Relaxed structures: Nb5Co

Films of Nb5Co were cut with (010) or (100) faces. Each has the bulk's composition, and bare surfaces. Indices refer to the conventional cell of the ordered crystal (Cmmm). On the cubic axes of the simpler crystal in which Co and Nb aren't told apart, (010) is of the type {110} and (100) is of the type {110}. The in-plane lattice was held at the bulk's, and all atoms relaxed.

The (010) surface of Nb5Co (Cmmm), 13.3 Å film, relaxed in r2SCAN (VASP):
12
Lattice="3.2484 0 0 0 4.5715 0 0 0 24.0086" pbc="T T F"
Nb 1.624 2.286 6.442
Nb 0 0 6.675
Co 1.624 0 8.625
Nb 0 2.286 8.634
Nb 0 0 10.814
Nb 1.624 2.286 10.839
Nb 1.624 0 13.169
Nb 0 2.286 13.195
Nb 0 0 15.375
Co 1.624 2.286 15.384
Nb 0 2.286 17.334
Nb 1.624 0 17.567

The (010) surface of Nb5Co (Cmmm), 13.3 Å film, relaxed in PBEsol (GPAW):
12
Lattice="3.2224 0 0 0 4.5294 0 0 0 24.0086" pbc="T T F"
Nb 1.611 2.265 6.492
Nb 0 0 6.703
Co 1.611 0 8.659
Nb 0 2.265 8.664
Nb 0 0 10.828
Nb 1.611 2.265 10.851
Nb 1.611 0 13.157
Nb 0 2.265 13.181
Nb 0 0 15.344
Co 1.611 2.265 15.35
Nb 0 2.265 17.305
Nb 1.611 0 17.517

The (100) surface of Nb5Co (Cmmm), 9.1 Å film, relaxed in r2SCAN (VASP):
24
Lattice="3.2484 0 0 0 13.4227 0 0 0 19.7969" pbc="T T F"
Nb 1.624 4.423 6.415
Nb 1.624 8.999 6.415
Nb 0 2.064 6.534
Nb 0 11.359 6.534
Nb 0 6.711 6.571
Co 1.624 0 6.868
Co 1.624 6.711 8.641
Nb 0 4.523 8.668
Nb 0 8.9 8.668
Nb 0 0 8.843
Nb 1.624 2.211 8.81
Nb 1.624 11.211 8.81
Nb 1.624 4.5 10.987
Nb 0 6.711 10.953
Nb 1.624 8.923 10.987
Nb 0 2.189 11.129
Nb 0 11.234 11.129
Co 1.624 0 11.156
Co 1.624 6.711 12.929
Nb 0 0 13.226
Nb 0 4.647 13.263
Nb 0 8.775 13.263
Nb 1.624 2.288 13.382
Nb 1.624 11.135 13.382

The (100) surface of Nb5Co (Cmmm), 9.1 Å film, relaxed in PBEsol (GPAW):
24
Lattice="3.2224 0 0 0 13.3136 0 0 0 19.7969" pbc="T T F"
Nb 1.611 4.397 6.458
Nb 1.611 8.917 6.458
Nb 0 2.072 6.575
Nb 0 6.657 6.606
Nb 0 11.242 6.575
Co 1.611 0 6.887
Nb 0 4.487 8.688
Co 1.611 6.657 8.665
Nb 0 8.827 8.688
Nb 0 0 8.845
Nb 1.611 2.196 8.816
Nb 1.611 11.118 8.816
Nb 1.611 4.461 10.981
Nb 0 6.657 10.951
Nb 1.611 8.853 10.981
Co 1.611 0 11.131
Nb 0 2.17 11.109
Nb 0 11.143 11.109
Co 1.611 6.657 12.91
Nb 0 0 13.191
Nb 0 4.585 13.222
Nb 0 8.729 13.222
Nb 1.611 2.26 13.339
Nb 1.611 11.054 13.339
